Relaxed structures: Ba2TiSnO6

The Ti and Sn atoms of Ba2TiSnO6 were arranged in different patterns on the sites that they share. All patterns used one cell of 20 atoms with 4 of these sites, and the atoms and the lattice relaxed.

Ba2TiSnO6 (Fm-3m), relaxed in HSE06 (VASP):
{"group": "Fm-3m", "cell": {"a": 8.101}, "sites": [["Ba", "8c", 0.25, 0.25, 0.25], ["O", "24e", 0, 0, 0.2561], ["Sn", "4a", 0, 0, 0], ["Ti", "4b", 0, 0, 0.5]]}

Ba2TiSnO6 (started in Fm-3m), relaxed in SCAN+rVV10 (VASP):
{"group": "I4/mmm", "cell": {"a": 5.733, "c": 8.106}, "sites": [["Ba", "4d", 0, 0.5, 0.25], ["O", "4e", 0, 0, 0.2441], ["O", "8h", 0.2442, 0.2442, 0], ["Sn", "2b", 0, 0, 0.5], ["Ti", "2a", 0, 0, 0]]}

Ba2TiSnO6 (P4/mmm), P4/mmm order with 67% unlike pairs, relaxed in HSE06 (VASP):
{"group": "P4/mmm", "cell": {"a": 5.719, "c": 4.064}, "sites": [["Ba", "2e", 0, 0.5, 0.5], ["O", "1b", 0, 0, 0.5], ["O", "1d", 0.5, 0.5, 0.5], ["O", "4j", 0.2433, 0.2433, 0], ["Sn", "1c", 0.5, 0.5, 0], ["Ti", "1a", 0, 0, 0]]}

Ba2TiSnO6 (P4/mmm), P4/mmm order with 67% unlike pairs, relaxed in PBEsol (GPAW):
{"group": "P4/mmm", "cell": {"a": 5.723, "c": 4.065}, "sites": [["Ba", "2e", 0, 0.5, 0.5], ["O", "1b", 0, 0, 0.5], ["O", "1d", 0.5, 0.5, 0.5], ["O", "4j", 0.2436, 0.2436, 0], ["Sn", "1c", 0.5, 0.5, 0], ["Ti", "1a", 0, 0, 0]]}

Ba2TiSnO6 (P4/mmm), P4/mmm order with 67% unlike pairs, relaxed in r2SCAN (VASP):
{"group": "P4/mmm", "cell": {"a": 5.744, "c": 4.079}, "sites": [["Ba", "2e", 0, 0.5, 0.5], ["O", "1b", 0, 0, 0.5], ["O", "1d", 0.5, 0.5, 0.5], ["O", "4j", 0.2437, 0.2437, 0], ["Sn", "1c", 0.5, 0.5, 0], ["Ti", "1a", 0, 0, 0]]}

Ba2TiSnO6 (P4/mmm), P4/mmm order with 67% unlike pairs, relaxed in SCAN+rVV10 (VASP):
{"group": "P4/mmm", "cell": {"a": 5.725, "c": 4.066}, "sites": [["Ba", "2e", 0, 0.5, 0.5], ["O", "1b", 0, 0, 0.5], ["O", "1d", 0.5, 0.5, 0.5], ["O", "4j", 0.2437, 0.2437, 0], ["Sn", "1c", 0.5, 0.5, 0], ["Ti", "1a", 0, 0, 0]]}

Ba2TiSnO6 (P4/mmm), P4/mmm order with 33% unlike pairs, relaxed in HSE06 (VASP):
{"group": "P4/mmm", "cell": {"a": 4.059, "c": 8.082}, "sites": [["Ba", "2h", 0.5, 0.5, 0.2424], ["O", "2e", 0, 0.5, 0.5], ["O", "2f", 0, 0.5, 0], ["O", "2g", 0, 0, 0.2404], ["Sn", "1b", 0, 0, 0.5], ["Ti", "1a", 0, 0, 0]]}

Ba2TiSnO6 (P4/mmm), P4/mmm order with 33% unlike pairs, relaxed in PBEsol (GPAW):
{"group": "P4/mmm", "cell": {"a": 4.06, "c": 8.086}, "sites": [["Ba", "2h", 0.5, 0.5, 0.2427], ["O", "2e", 0, 0.5, 0.5], ["O", "2f", 0, 0.5, 0], ["O", "2g", 0, 0, 0.2411], ["Sn", "1b", 0, 0, 0.5], ["Ti", "1a", 0, 0, 0]]}

Ba2TiSnO6 (P4/mmm), P4/mmm order with 33% unlike pairs, relaxed in r2SCAN (VASP):
{"group": "P4/mmm", "cell": {"a": 4.075, "c": 8.113}, "sites": [["Ba", "2h", 0.5, 0.5, 0.2427], ["O", "2e", 0, 0.5, 0.5], ["O", "2f", 0, 0.5, 0], ["O", "2g", 0, 0, 0.2411], ["Sn", "1b", 0, 0, 0.5], ["Ti", "1a", 0, 0, 0]]}

Ba2TiSnO6 (P4/mmm), P4/mmm order with 33% unlike pairs, relaxed in SCAN+rVV10 (VASP):
{"group": "P4/mmm", "cell": {"a": 4.061, "c": 8.089}, "sites": [["Ba", "2h", 0.5, 0.5, 0.2571], ["O", "2e", 0, 0.5, 0.5], ["O", "2f", 0, 0.5, 0], ["O", "2g", 0, 0, 0.2589], ["Sn", "1a", 0, 0, 0], ["Ti", "1b", 0, 0, 0.5]]}
